Relaxed structures: HfZr2TiO8

In HfZr2TiO8, one O atom in 16 (next to 1 Hf and 2 Zr) was replaced by N or P. All runs used one cell of 24 atoms, in which the atoms and the lattice relaxed.

N substituting for O (next to 1 Hf and 2 Zr) in HfZr2TiO8 (Cmmm), 1 in 16, spin-polarized, relaxed in r2SCAN (VASP):
{"group": "Imm2", "cell": {"a": 6.788, "b": 12.725, "c": 6.809}, "sites": [["Hf", "2a", 0, 0, 0.9997], ["Hf", "2b", 0, 0.5, 0.9935], ["N", "2b", 0, 0.5, 0.3019], ["O", "2a", 0, 0, 0.3033], ["O", "2a", 0, 0, 0.6961], ["O", "2b", 0, 0.5, 0.6947], ["O", "4d", 0, 0.2458, 0.7088], ["O", "4d", 0, 0.2493, 0.2941], ["O", "8e", 0.1888, 0.3693, 0.9962], ["O", "8e", 0.1903, 0.1292, 0.0014], ["Ti", "4d", 0, 0.2503, 0.0022], ["Zr", "4d", 0, 0.1266, 0.499], ["Zr", "4d", 0, 0.3714, 0.5062]]}

N substituting for O (next to 1 Hf and 2 Zr) in HfZr2TiO8 (Cmmm), 1 in 16, spin-polarized, relaxed in PBEsol (VASP):
{"group": "Imm2", "cell": {"a": 6.773, "b": 12.665, "c": 6.787}, "sites": [["Hf", "2a", 0, 0, 0.0005], ["Hf", "2b", 0, 0.5, 0.0048], ["N", "2b", 0, 0.5, 0.6976], ["O", "2a", 0, 0, 0.3041], ["O", "2a", 0, 0, 0.6965], ["O", "2b", 0, 0.5, 0.3053], ["O", "4d", 0, 0.246, 0.2907], ["O", "4d", 0, 0.249, 0.706], ["O", "8e", 0.189, 0.3691, 0.0029], ["O", "8e", 0.1905, 0.1296, 0.9983], ["Ti", "4d", 0, 0.2504, 0.9995], ["Zr", "4d", 0, 0.1267, 0.501], ["Zr", "4d", 0, 0.3723, 0.496]]}

P substituting for O (next to 1 Hf and 2 Zr) in HfZr2TiO8 (Cmmm), 1 in 16, spin-polarized, relaxed in r2SCAN (VASP):
{"group": "Imm2", "cell": {"a": 6.738, "b": 12.826, "c": 7.139}, "sites": [["Hf", "2a", 0, 0, 0.0054], ["Hf", "2b", 0, 0.5, 0.0406], ["O", "2a", 0, 0, 0.3067], ["O", "2a", 0, 0, 0.7054], ["O", "2b", 0, 0.5, 0.3174], ["O", "4d", 0, 0.2307, 0.3016], ["O", "4d", 0, 0.2518, 0.7046], ["O", "8e", 0.1869, 0.3679, 0.0261], ["O", "8e", 0.1876, 0.1315, 0.9852], ["P", "2b", 0, 0.5, 0.7056], ["Ti", "4d", 0, 0.2499, 0.9663], ["Zr", "4d", 0, 0.1231, 0.5069], ["Zr", "4d", 0, 0.3615, 0.4575]]}

P substituting for O (next to 1 Hf and 2 Zr) in HfZr2TiO8 (Cmmm), 1 in 16, spin-polarized, relaxed in PBEsol (VASP):
{"group": "Imm2", "cell": {"a": 6.712, "b": 12.765, "c": 7.121}, "sites": [["Hf", "2a", 0, 0, 0.0075], ["Hf", "2b", 0, 0.5, 0.0401], ["O", "2a", 0, 0, 0.3074], ["O", "2a", 0, 0, 0.7063], ["O", "2b", 0, 0.5, 0.3177], ["O", "4d", 0, 0.2299, 0.3014], ["O", "4d", 0, 0.2524, 0.7042], ["O", "8e", 0.1869, 0.3676, 0.0259], ["O", "8e", 0.188, 0.1317, 0.9855], ["P", "2b", 0, 0.5, 0.7048], ["Ti", "4d", 0, 0.25, 0.9654], ["Zr", "4d", 0, 0.123, 0.508], ["Zr", "4d", 0, 0.3612, 0.4562]]}
